Relaxed structures: BaSrSe2O8

The amount of N in BaSrSe2O8 was varied, by putting it in place of one O atom (4-fold site) in cells of 48 and 12 atoms. In each cell the atoms and the lattice relaxed.

BaSrSe2O8 (R-3), relaxed in PBEsol:
{"group": "R-3", "cell": {"a": 5.307, "c": 22.967}, "sites": [["Ba", "3a", 0, 0, 0], ["O", "6c", 0, 0, 0.3272], ["O", "18f", 0.0182, 0.6246, 0.4345], ["Se", "6c", 0, 0, 0.2551], ["Sr", "3b", 0, 0, 0.5]]}

N substituting for O (4-fold site) in BaSrSe2O8 (R-3), 3.12% N, spin-polarized, relaxed in r2SCAN:
48
Lattice="-5.4099 3.04 -7.4134 5.6324 3.1029 -7.5409 0.0567 -5.981 -7.4134" pbc="T T T"
O -0.535 1.525 -17.295
O -0.5 -1.188 -17.244
O 1.851 0.146 -17.198
Se 0.264 0.193 -16.769
O 0.16 0.187 -15.11
Ba -2.483 1.359 -14.958
N 0.555 3.265 -15.045
Ba 5.49 -2.714 -14.905
Ba -0.084 -2.711 -14.812
O 2.877 -1.453 -14.728
O -2.714 -1.554 -14.62
Se 0.482 3.189 -13.311
Se 2.834 -1.419 -13.07
Se -2.739 -1.505 -12.958
O -0.996 2.62 -12.808
O 0.804 4.683 -12.682
O 1.259 -1.362 -12.604
O -1.906 -0.135 -12.574
O 3.633 -0.045 -12.639
O 1.607 2.161 -12.623
O 3.637 -2.748 -12.541
O -4.31 -1.402 -12.491
O -1.956 -2.841 -12.422
Sr -2.524 4.214 -11.278
Sr 0.107 0.446 -11.195
Sr 2.895 4.219 -11.182
O -0.6 -1.601 -9.888
O -0.623 -4.309 -9.763
O 1.763 -3.019 -9.831
O -3.156 0.004 -9.785
O -1.423 2.091 -9.818
O 4.048 2.051 -9.838
O 2.239 0.006 -9.742
O -4.03 2.524 -9.623
O 1.484 2.549 -9.506
Se 0.19 -2.936 -9.361
Se -2.821 1.486 -9.165
Se 2.676 1.463 -9.119
O 0.164 -2.886 -7.7
Ba -2.468 -1.596 -7.485
O 2.955 1.321 -7.513
O -2.643 1.403 -7.535
O 0.113 0.187 -7.428
Se 0.274 0.159 -5.799
O 1.445 -0.909 -5.298
O 0.705 1.646 -5.248
O -1.142 -0.367 -5.13
Sr -0.009 -2.596 -3.672

N substituting for O (4-fold site) in BaSrSe2O8 (R-3), 3.12% N, spin-polarized, relaxed in PBEsol:
48
Lattice="-5.3852 3.0162 -7.3925 5.6046 3.0814 -7.5171 0.0533 -5.9367 -7.3912" pbc="T T T"
O -0.5 -1.191 -17.196
O -0.552 1.543 -17.229
O 1.856 0.161 -17.13
Se 0.258 0.203 -16.707
O 0.136 0.18 -15.04
N 0.612 3.23 -15.015
Ba 5.454 -2.705 -14.867
Ba -2.47 1.343 -14.906
Ba -0.103 -2.681 -14.772
O 2.873 -1.443 -14.71
O -2.707 -1.552 -14.598
Se 0.497 3.165 -13.281
Se 2.819 -1.408 -13.043
Se -2.736 -1.502 -12.925
O -0.994 2.589 -12.775
O 1.231 -1.354 -12.583
O 3.614 -0.019 -12.609
O 1.621 2.142 -12.555
O 0.804 4.673 -12.646
O 3.635 -2.74 -12.507
O -4.318 -1.4 -12.46
O -1.899 -0.119 -12.544
O -1.94 -2.842 -12.389
Sr 0.105 0.445 -11.171
Sr -2.508 4.183 -11.249
Sr 2.869 4.185 -11.135
O -0.616 -1.572 -9.854
O 1.77 -2.995 -9.797
O -3.158 -0.022 -9.776
O 4.032 2.038 -9.814
O -1.415 2.08 -9.783
O -0.63 -4.297 -9.725
O 2.204 -0.019 -9.714
O -4.038 2.513 -9.61
O 1.463 2.542 -9.45
Se 0.186 -2.912 -9.324
Se 2.659 1.439 -9.081
Se -2.828 1.464 -9.146
O 0.162 -2.86 -7.653
Ba -2.449 -1.574 -7.453
O 2.972 1.275 -7.473
O -2.657 1.372 -7.501
O 0.092 0.218 -7.421
Se 0.274 0.175 -5.785
O 1.451 -0.907 -5.291
O 0.72 1.667 -5.23
O -1.146 -0.362 -5.102
Sr -0.015 -2.567 -3.675

N substituting for O (4-fold site) in BaSrSe2O8 (R-3), 12.5% N, spin-polarized, relaxed in r2SCAN:
12
Lattice="-5.3548 0.0964 -0.0556 2.7608 -4.7541 -0.0124 2.7288 1.5869 7.669" pbc="T T T"
Ba -5.292 0.033 -0.046
N -0.13 -2.965 0.061
Se 0.043 -3.076 1.796
O -1.773 0.382 2.218
O -1.511 -3.249 2.334
O 0.69 -1.692 2.437
Sr -2.574 -1.466 3.824
O 1.856 -3.533 5.246
O 1.61 0.218 5.294
O -0.52 -1.45 5.382
Se 0.07 0.023 5.836
O 0.071 0.098 7.484

N substituting for O (4-fold site) in BaSrSe2O8 (R-3), 12.5% N, spin-polarized, relaxed in PBEsol:
12
Lattice="-5.3224 0.1046 -0.0528 2.7518 -4.7373 -0.0199 2.7062 1.5855 7.6396" pbc="T T T"
N -0.171 -2.931 0.042
Ba -5.246 0.029 -0.041
Se 0.043 -3.06 1.772
O -1.751 0.372 2.189
O -1.513 -3.244 2.341
O 0.696 -1.669 2.423
Sr -2.552 -1.448 3.8
O 1.845 -3.504 5.211
O 1.622 0.214 5.269
O -0.532 -1.454 5.381
Se 0.074 0.031 5.819
O 0.078 0.13 7.477
